Crystal record: NaLiGa8 (C2/m)

The starting structure is that of NaGa4 (I4/mmm), with half of the Na replaced by Li in one ordered arrangement.

The DFT code relaxed the cell in PBEsol, with the DFT code's soft PAW datasets, plane waves to 420 eV, Gaussian smearing of 0.1 eV. A copy was also relaxed with the machine-learned potential PET-OMat-S.

Computing times, on virtual CPUs of a shared Intel Xeon (Granite Rapids) server
Method | k-points | One run
PBEsol | 8×8×4 | 74 s on 2 CPUs
r2SCAN+D3(BJ)-ATM | 8×8×4 | 3.3 min on 1 CPU
PET-OMat-S | n/a | under 1 s on 1 CPU
One run is the wall time to compute the 10-atom cell from scratch, at fixed geometry with those k-points, plus any analysis of its bands, orbitals and charges, which differs between methods.

The density of states is a broadened average over interpolated bands, and can be 20% or more from the value at the Fermi level itself.

The crystal is monoclinic (C2/m). Its primitive cell in extended XYZ format, in Å:
10
Lattice="5.934 -2.0974 0.0728 5.934 2.0974 0.0728 -2.8557 0 7.5976" pbc="T T T"
Li 0 0 0
Na -1.428 0 3.799
Ga 1.959 0 2.86
Ga 4.189 0 1.456
Ga 6.464 0 2.342
Ga 8.699 0 1.07
Ga 0.313 0 6.674
Ga 2.549 0 5.401
Ga 4.823 0 6.288
Ga 7.053 0 4.884

Property | Method and value
Formation energy (eV/atom) | PBEsol gives −0.142, PET-OMat-S gives −0.130
Volume per atom (Å³) | PBEsol gives 19.00, PET-OMat-S gives 20.11
Bulk modulus (GPa) | PET-OMat-S gives 39
Density of states at E_F (states/eV per atom) | PBEsol gives 0.21

It has no band gap in PBEsol, and the states at the Fermi level are mainly Ga p.

At 0 K, PET-OMat-S finds no imaginary vibration in a supercell of 80 atoms.